Relaxed structures: Cr2Nb2C3

In Cr2Nb2C3, every Cr atom was replaced by Ta or W. Each began in the structure of Cr2Nb2C3, and the atoms and the lattice relaxed within its symmetry.

Cr2Nb2C3 (I4/mmm), spin-polarized, unstable to distortion according to a learned potential, relaxed in PBEsol (VASP):
{"group": "I4/mmm", "cell": {"a": 4.19, "c": 8.575}, "sites": [["C", "2a", 0, 0, 0], ["C", "4d", 0, 0.5, 0.25], ["Cr", "4e", 0, 0, 0.23], ["Nb", "4c", 0, 0.5, 0]]}

Ta2Nb2C3 (I4/mmm), held on the lattice of Cr2Nb2C3, relaxed in PBEsol (VASP):
{"group": "I4/mmm", "cell": {"a": 4.19, "c": 8.575}, "sites": [["C", "2a", 0, 0, 0], ["C", "4d", 0, 0.5, 0.25], ["Nb", "4c", 0, 0.5, 0], ["Ta", "4e", 0, 0, 0.2406]]}
